VFeIrPt (Pmmm)

The starting structure is a calculated one from the Alexandria database (agm005179321).

Method
Structure relaxed by PBEsol in our DFT code. Relaxed separately: the machine-learned potential MACE-MPA-0.

Computing times, on virtual CPUs of a shared AMD EPYC server
Method | k-points | One run
PBEsol (our DFT code) | 9×9×9 | 38 s on 1 CPU
r2SCAN (our DFT code) | 9×9×9 | 48 s on 1 CPU
r2SCAN-L (VASP) | 9×9×9 | not given
RPA@PBEsol (VASP) | n/a | not given
MACE-MPA-0 | n/a | under 1 s on 1 CPU
PBEsol+DMFT (w2dynamics) | 12×12×12 | not given
One run is the wall time to compute the 4-atom cell from scratch, at fixed geometry with those k-points, plus any analysis of its bands, orbitals and charges, which differs between methods. The RPA's time for a cell covers about twenty starts of its program, on the primitive cell and several k-meshes, which count as one run. DMFT's k-points and times are for primitive cells, which can have fewer atoms, and one run covers its bands and all the iterations of its loop.

Bulk VFeIrPt was computed with parallel spins. At its relaxed geometry under PBEsol, the lower of two antiparallel starts ends within 15 meV per magnetic atom, so the true order is left open.

Structure
The crystal is orthorhombic (Pmmm). Its primitive cell in POSCAR format:
VFeIrPt
1.0
3.6835 0 0
0 3.7635 0
0 0 3.8128
V Fe Ir Pt
1 1 1 1
Direct
0 0 0
0 0.5 0.5
0.5 0.5 0
0.5 0 0.5

Stability
At 0 K, PBEsol finds no imaginary vibration at the zone centre. The RPA's numerical error is about 5 meV per atom in a crystal with a clear gap and 15 in one without (40 in a magnetic metal), or at times three times that, so it doesn't resolve smaller differences. Its formation energies count from magnetic elements whose own energies can be 0.1 to 0.2 eV per atom off. In RPA@PBEsol (VASP), at the PBEsol geometry and so with some strain energy, this crystal's formation energy from the elements is −0.422 eV/atom.

Properties
Property | Method and value
Formation energy (eV/atom) | MACE-MPA-0 gives −0.411
Volume per atom (Å³) | MACE-MPA-0 gives 13.67
Bulk modulus (GPa) | MACE-MPA-0 gives 252

The hybrid HSE06 in our DFT code has no result, as its electronic state failed the program's own checks. The hybrid HISS in our DFT code has no result, as its electronic state failed the program's own checks. Dynamical mean-field theory (PBEsol+DMFT in w2dynamics; U = 6.6 eV and J = 0.82 eV on Fe d; U = 4.9 eV and J = 0.64 eV on V d) describes the paramagnet at 600 K. Such results depend on U and J. The paramagnet is a Fermi liquid. It has a mass enhancement of 1.7 and unscreened d moments of up to 0.9 μB.